Crystal record: Ba8Si3GeO16 (Pm)

This crystal was modelled from Ba2SiO4 (Pnma) by replacing 25% of the Si by Ge in an ordered pattern.

HSE06: hybrid DFT, gave the structure
r2SCAN: meta-GGA DFT, relaxed for itself
SevenNet-0: machine-learned potential, relaxed for itself

Computing times, on virtual CPUs of a shared AMD EPYC server
Method | k-points | One run
HSE06 | 2×3×2 | 1.8 min on 2 CPUs
r2SCAN | 3×4×2 | 1.9 min on 1 CPU
r2SCAN+rVV10 | 3×4×2 | 42 s on 2 CPUs
SevenNet-0 | n/a | under 1 s on 1 CPU
One run is the wall time to compute the 28-atom cell from scratch, at fixed geometry with those k-points, plus any analysis of its bands, orbitals and charges, which differs between methods. Semilocal runs correct the energies, forces and stresses of HSE06 for a coarse k-mesh, and a single run's time leaves them out.

The HSE06 k-mesh is coarse, which can put its gap about 0.05 eV off.

Monoclinic, Pm (No. 6), with a = 7.517 Å, b = 5.844 Å, c = 10.367 Å, β = 90.0°
O 1a (0.687, 0, 0.9211), 1b (0.306, 1/2, 0.0677), 1b (0.806, 1/2, 0.4311), 1a (0.193, 0, 0.5701), 1a (0.009, 0, 0.0794), 1b (0.007, 1/2, 0.9208), 1b (0.510, 1/2, 0.5823), 1a (0.489, 0, 0.4206), 2c (0.693, 0.245, 0.1525), 2c (0.300, 0.271, 0.8487), 2c (0.805, 0.270, 0.6490), 2c (0.195, 0.230, 0.3526)
Ge 1a (0.778, 0, 0.0788)
Si 1b (0.223, 1/2, 0.9204), 1b (0.727, 1/2, 0.5794), 1a (0.273, 0, 0.4216)
Ba 1a (0.504, 0, 0.6942), 1b (0.493, 1/2, 0.3070), 1b (0.998, 1/2, 0.1972), 1a (0.007, 0, 0.8020), 1a (0.838, 0, 0.4245), 1b (0.163, 1/2, 0.5813), 1b (0.659, 1/2, 0.9178), 1a (0.343, 0, 0.0770)

At 0 K, HSE06 finds no imaginary vibration at the zone centre, though PBEsol in a DFT program finds almost no stiffness against one strain.

Method | Band gap (eV) | Formation energy (eV/atom) | Volume per atom (Å³) | Harmonic-mean electron mass (m_e)
HSE06 | 6.21 | −2.954 | 16.26 | n/a
r2SCAN | 5.31 | −3.125 | 16.22 | 0.547
SevenNet-0 | n/a | −2.894 | 16.93 | n/a

In HSE06 the gap is nearly direct.